Relaxed structures: La2Ni4InSi3

A uniaxial stress strained La2Ni4InSi3 along [100]. Positive strain is tensile. Indices refer to the conventional cell of the ordered crystal (P-4m2). The atoms and the rest of the lattice relaxed, so that the only stress is the imposed one.

La2Ni4InSi3 (P-4m2), relaxed in BEEF-vdW (VASP):
{"group": "P-4m2", "cell": {"a": 4.2, "c": 9.924}, "sites": [["In", "1c", 0.5, 0.5, 0.5], ["La", "2g", 0, 0.5, 0.2377], ["Ni", "1a", 0, 0, 0], ["Ni", "1b", 0.5, 0.5, 0], ["Ni", "2g", 0, 0.5, 0.6478], ["Si", "1d", 0, 0, 0.5], ["Si", "2g", 0, 0.5, 0.8845]]}

La2Ni4InSi3 (P-4m2), -1.5% uniaxial strain along [100], relaxed in r2SCAN (VASP):
{"group": "Pmm2", "cell": {"a": 4.105, "b": 4.171, "c": 9.919}, "sites": [["In", "1d", 0.5, 0.5, 0.4992], ["La", "1b", 0, 0.5, 0.2381], ["La", "1c", 0.5, 0, 0.7608], ["Ni", "1a", 0, 0, 0.9995], ["Ni", "1b", 0, 0.5, 0.6479], ["Ni", "1c", 0.5, 0, 0.3539], ["Ni", "1d", 0.5, 0.5, 0.0006], ["Si", "1a", 0, 0, 0.499], ["Si", "1b", 0, 0.5, 0.8848], ["Si", "1c", 0.5, 0, 0.1163]]}

La2Ni4InSi3 (P-4m2), -1.5% uniaxial strain along [100], relaxed in PBEsol (VASP):
{"group": "Pmm2", "cell": {"a": 4.076, "b": 4.137, "c": 9.842}, "sites": [["In", "1d", 0.5, 0.5, 0.4992], ["La", "1b", 0, 0.5, 0.2381], ["La", "1c", 0.5, 0, 0.7608], ["Ni", "1a", 0, 0, 0.9994], ["Ni", "1b", 0, 0.5, 0.6476], ["Ni", "1c", 0.5, 0, 0.3539], ["Ni", "1d", 0.5, 0.5, 0.0008], ["Si", "1a", 0, 0, 0.4993], ["Si", "1b", 0, 0.5, 0.8837], ["Si", "1c", 0.5, 0, 0.1173]]}

La2Ni4InSi3 (P-4m2), -1.5% uniaxial strain along [100], relaxed in BEEF-vdW (VASP):
{"group": "Pmm2", "cell": {"a": 4.136, "b": 4.198, "c": 10.028}, "sites": [["In", "1d", 0.5, 0.5, 0.4992], ["La", "1b", 0, 0.5, 0.2375], ["La", "1c", 0.5, 0, 0.7614], ["Ni", "1a", 0, 0, 0.9994], ["Ni", "1b", 0, 0.5, 0.65], ["Ni", "1c", 0.5, 0, 0.3515], ["Ni", "1d", 0.5, 0.5, 0.0007], ["Si", "1a", 0, 0, 0.4993], ["Si", "1b", 0, 0.5, 0.8847], ["Si", "1c", 0.5, 0, 0.1162]]}

La2Ni4InSi3 (P-4m2), -3% uniaxial strain along [100], relaxed in r2SCAN (VASP):
{"group": "Pmm2", "cell": {"a": 4.043, "b": 4.162, "c": 10.046}, "sites": [["In", "1d", 0.5, 0.5, 0.4987], ["La", "1b", 0, 0.5, 0.2385], ["La", "1c", 0.5, 0, 0.7594], ["Ni", "1a", 0, 0, 0.9992], ["Ni", "1b", 0, 0.5, 0.6503], ["Ni", "1c", 0.5, 0, 0.353], ["Ni", "1d", 0.5, 0.5, 0.0011], ["Si", "1a", 0, 0, 0.4981], ["Si", "1b", 0, 0.5, 0.8848], ["Si", "1c", 0.5, 0, 0.1169]]}

La2Ni4InSi3 (P-4m2), -3% uniaxial strain along [100], relaxed in PBEsol (VASP):
{"group": "Pmm2", "cell": {"a": 4.014, "b": 4.125, "c": 9.982}, "sites": [["In", "1d", 0.5, 0.5, 0.4986], ["La", "1b", 0, 0.5, 0.2388], ["La", "1c", 0.5, 0, 0.7593], ["Ni", "1a", 0, 0, 0.999], ["Ni", "1b", 0, 0.5, 0.6501], ["Ni", "1c", 0.5, 0, 0.3526], ["Ni", "1d", 0.5, 0.5, 0.0014], ["Si", "1a", 0, 0, 0.4987], ["Si", "1b", 0, 0.5, 0.8837], ["Si", "1c", 0.5, 0, 0.1179]]}

La2Ni4InSi3 (P-4m2), -3% uniaxial strain along [100], relaxed in BEEF-vdW (VASP):
{"group": "Pmm2", "cell": {"a": 4.073, "b": 4.19, "c": 10.157}, "sites": [["In", "1d", 0.5, 0.5, 0.4987], ["La", "1b", 0, 0.5, 0.2378], ["La", "1c", 0.5, 0, 0.7604], ["Ni", "1a", 0, 0, 0.9989], ["Ni", "1b", 0, 0.5, 0.6522], ["Ni", "1c", 0.5, 0, 0.3506], ["Ni", "1d", 0.5, 0.5, 0.0013], ["Si", "1a", 0, 0, 0.4986], ["Si", "1b", 0, 0.5, 0.8845], ["Si", "1c", 0.5, 0, 0.117]]}

La2Ni4InSi3 (P-4m2), -4.5% uniaxial strain along [100], relaxed in r2SCAN (VASP):
{"group": "Pmm2", "cell": {"a": 3.98, "b": 4.161, "c": 10.159}, "sites": [["In", "1d", 0.5, 0.5, 0.4982], ["La", "1b", 0, 0.5, 0.2388], ["La", "1c", 0.5, 0, 0.7582], ["Ni", "1a", 0, 0, 0.9988], ["Ni", "1b", 0, 0.5, 0.6525], ["Ni", "1c", 0.5, 0, 0.3523], ["Ni", "1d", 0.5, 0.5, 0.0018], ["Si", "1a", 0, 0, 0.4972], ["Si", "1b", 0, 0.5, 0.885], ["Si", "1c", 0.5, 0, 0.1173]]}

La2Ni4InSi3 (P-4m2), -4.5% uniaxial strain along [100], relaxed in PBEsol (VASP):
{"group": "Pmm2", "cell": {"a": 3.951, "b": 4.126, "c": 10.084}, "sites": [["In", "1d", 0.5, 0.5, 0.498], ["La", "1b", 0, 0.5, 0.2389], ["La", "1c", 0.5, 0, 0.7584], ["Ni", "1a", 0, 0, 0.9984], ["Ni", "1b", 0, 0.5, 0.6521], ["Ni", "1c", 0.5, 0, 0.3519], ["Ni", "1d", 0.5, 0.5, 0.0021], ["Si", "1a", 0, 0, 0.4981], ["Si", "1b", 0, 0.5, 0.8838], ["Si", "1c", 0.5, 0, 0.1182]]}

La2Ni4InSi3 (P-4m2), -4.5% uniaxial strain along [100], relaxed in BEEF-vdW (VASP):
{"group": "Pmm2", "cell": {"a": 4.01, "b": 4.192, "c": 10.258}, "sites": [["In", "1d", 0.5, 0.5, 0.4981], ["La", "1b", 0, 0.5, 0.2378], ["La", "1c", 0.5, 0, 0.7596], ["Ni", "1a", 0, 0, 0.9984], ["Ni", "1b", 0, 0.5, 0.6541], ["Ni", "1c", 0.5, 0, 0.3501], ["Ni", "1d", 0.5, 0.5, 0.002], ["Si", "1a", 0, 0, 0.498], ["Si", "1b", 0, 0.5, 0.8845], ["Si", "1c", 0.5, 0, 0.1175]]}

La2Ni4InSi3 (P-4m2), -4.5% uniaxial strain along [100], other dimensions held, relaxed in r2SCAN (VASP):
{"group": "Pmm2", "cell": {"a": 3.98, "b": 4.168, "c": 9.831}, "sites": [["In", "1d", 0.5, 0.5, 0.4978], ["La", "1b", 0, 0.5, 0.2378], ["La", "1c", 0.5, 0, 0.7591], ["Ni", "1a", 0, 0, 0.9983], ["Ni", "1b", 0, 0.5, 0.6501], ["Ni", "1c", 0.5, 0, 0.3545], ["Ni", "1d", 0.5, 0.5, 0.0021], ["Si", "1a", 0, 0, 0.4978], ["Si", "1b", 0, 0.5, 0.8846], ["Si", "1c", 0.5, 0, 0.1179]]}

La2Ni4InSi3 (P-4m2), -4.5% uniaxial strain along [100], other dimensions held, relaxed in PBEsol (VASP):
{"group": "Pmm2", "cell": {"a": 3.951, "b": 4.138, "c": 9.744}, "sites": [["In", "1d", 0.5, 0.5, 0.4975], ["La", "1b", 0, 0.5, 0.2379], ["La", "1c", 0.5, 0, 0.7591], ["Ni", "1a", 0, 0, 0.9979], ["Ni", "1b", 0, 0.5, 0.6496], ["Ni", "1c", 0.5, 0, 0.3546], ["Ni", "1d", 0.5, 0.5, 0.0026], ["Si", "1a", 0, 0, 0.4986], ["Si", "1b", 0, 0.5, 0.8836], ["Si", "1c", 0.5, 0, 0.1188]]}

La2Ni4InSi3 (P-4m2), -4.5% uniaxial strain along [100], other dimensions held, relaxed in BEEF-vdW (VASP):
{"group": "Pmm2", "cell": {"a": 4.01, "b": 4.199, "c": 9.926}, "sites": [["In", "1d", 0.5, 0.5, 0.4976], ["La", "1b", 0, 0.5, 0.2371], ["La", "1c", 0.5, 0, 0.7599], ["Ni", "1a", 0, 0, 0.998], ["Ni", "1b", 0, 0.5, 0.6517], ["Ni", "1c", 0.5, 0, 0.3525], ["Ni", "1d", 0.5, 0.5, 0.0023], ["Si", "1a", 0, 0, 0.4984], ["Si", "1b", 0, 0.5, 0.8845], ["Si", "1c", 0.5, 0, 0.118]]}
